In2CrO6 (I-42m)

This crystal was built from Lu2MoO6 (I-42m) by replacing Lu by In, then replacing Mo by Cr.

Method
We optimised the atoms and lattice with plane-wave r2SCAN in VASP, keeping the symmetry. We then ran the hybrid HSE06 (VASP) on the result. For comparison we relaxed it with PBEsol (VASP).

Computing times, on virtual CPUs of a shared Intel Xeon server
Method | k-points | One run
r2SCAN (VASP) | 6×6×6 | 5.7 min on 1 CPU
PBEsol (VASP) | 6×6×6 | 1.8 min on 1 CPU
LAK (VASP) | 6×6×6 | 3.1 min on 2 CPUs
mTASK (VASP) | 6×6×6 | 16 min on 1 CPU
r2SCAN0 (VASP) | 4×4×4 | 8.4 min on 16 CPUs
HSE06 (VASP) | 4×4×4 | 7.7 min on 16 CPUs
One run is the wall time to compute the 9-atom cell from scratch, at fixed geometry with those k-points, plus any analysis of its bands, orbitals and charges, which differs between methods.

The properties listed below are for a state with no moment on Cr.

Structure
The crystal is tetragonal (I-42m). Its primitive cell in fractional coordinates:
a, b, c = 3.949, 3.949, 7.646 Å; α, β, γ = 104.96°, 104.96°, 90°
O 0.25 0.75 0.5
O 0.75 0.25 0.5
O 0.693 0.693 0.8618
O 0.307 0.8312 0.1382
O 0.1688 0.1688 0.8618
O 0.8312 0.307 0.1382
Cr 0 0 0
In 0.6832 0.6832 0.3663
In 0.3168 0.3168 0.6337

Cr has 4 O at 1.65 Å; In has 6 O at 2.19 Å.

Properties
Property | r2SCAN | HSE06 | PBEsol
Band gap (eV) | 2.05 | 3.08 | 1.69
Formation energy (eV/atom) | −1.708 | n/a | −1.641
Volume per atom (Å³) | 12.33 | n/a | 12.24
Mean static permittivity | n/a | n/a | 13.3
Bulk modulus (GPa) | 154 | n/a | 148
Harmonic-mean electron mass (m_e) | 1.163 | n/a | 0.421

In r2SCAN the gap is indirect; the valence edge is mainly O p. mTASK in the program VASP disagrees on the harmonic-mean electron mass, giving 1.524 m_e. r2SCAN0 typically makes a semiconductor's gap 0.7 eV too wide. The hybrid r2SCAN0 in the program VASP disagrees on the band gap, giving 3.91 eV.

Stability
At 0 K, PBEsol finds no imaginary vibration at the zone centre.